Relaxed structures: ScMnGe

In ScMnGe, one Sc atom in 10 was replaced by Y or Hf. All runs used one cell of 30 atoms, in which the atoms and the lattice relaxed.

Y substituting for Sc in ScMnGe (I4/mmm), 1 in 10, spin-polarized, relaxed in r2SCAN:
{"group": "I4", "cell": {"a": 8.784, "c": 14.151}, "sites": [["Ge", "2a", 0, 0, 0.0229], ["Ge", "2a", 0, 0, 0.7704], ["Ge", "8c", 0.1007, 0.6996, 0.5286], ["Ge", "8c", 0.101, 0.694, 0.273], ["Mn", "4b", 0, 0.5, 0.4013], ["Mn", "8c", 0.0976, 0.2007, 0.8992], ["Mn", "8c", 0.1022, 0.2025, 0.4014], ["Sc", "2a", 0, 0, 0.5713], ["Sc", "8c", 0.1003, 0.6986, 0.0718], ["Sc", "8c", 0.1021, 0.701, 0.7278], ["Y", "2a", 0, 0, 0.2259]]}

Y substituting for Sc in ScMnGe (I4/mmm), 1 in 10, spin-polarized, relaxed in PBEsol:
{"group": "I4", "cell": {"a": 8.496, "c": 13.479}, "sites": [["Ge", "2a", 0, 0, 0.0163], ["Ge", "2a", 0, 0, 0.7791], ["Ge", "8c", 0.1001, 0.6947, 0.2816], ["Ge", "8c", 0.1005, 0.6997, 0.5206], ["Mn", "4b", 0, 0.5, 0.4017], ["Mn", "8c", 0.098, 0.2006, 0.8993], ["Mn", "8c", 0.1026, 0.2037, 0.4011], ["Sc", "2a", 0, 0, 0.5612], ["Sc", "8c", 0.1, 0.6995, 0.0627], ["Sc", "8c", 0.1024, 0.7014, 0.7368], ["Y", "2a", 0, 0, 0.2319]]}

Hf substituting for Sc in ScMnGe (I4/mmm), 1 in 10, spin-polarized, relaxed in r2SCAN:
{"group": "I4", "cell": {"a": 8.711, "c": 14.028}, "sites": [["Ge", "2a", 0, 0, 0.0306], ["Ge", "2a", 0, 0, 0.7725], ["Ge", "8c", 0.0992, 0.7002, 0.5276], ["Ge", "8c", 0.1, 0.701, 0.2712], ["Hf", "2a", 0, 0, 0.2294], ["Mn", "4b", 0, 0.5, 0.3998], ["Mn", "8c", 0.0994, 0.1992, 0.3993], ["Mn", "8c", 0.1009, 0.1994, 0.9006], ["Sc", "2a", 0, 0, 0.5724], ["Sc", "8c", 0.0991, 0.7023, 0.0731], ["Sc", "8c", 0.1004, 0.6993, 0.7271]]}

Hf substituting for Sc in ScMnGe (I4/mmm), 1 in 10, spin-polarized, relaxed in PBEsol:
{"group": "I4", "cell": {"a": 8.454, "c": 13.347}, "sites": [["Ge", "2a", 0, 0, 0.0234], ["Ge", "2a", 0, 0, 0.7789], ["Ge", "8c", 0.0997, 0.7005, 0.5201], ["Ge", "8c", 0.1007, 0.6986, 0.2788], ["Hf", "2a", 0, 0, 0.2419], ["Mn", "4b", 0, 0.5, 0.3997], ["Mn", "8c", 0.1001, 0.1989, 0.9004], ["Mn", "8c", 0.1001, 0.2007, 0.3991], ["Sc", "2a", 0, 0, 0.5625], ["Sc", "8c", 0.0999, 0.7003, 0.0641], ["Sc", "8c", 0.1012, 0.6998, 0.7361]]}
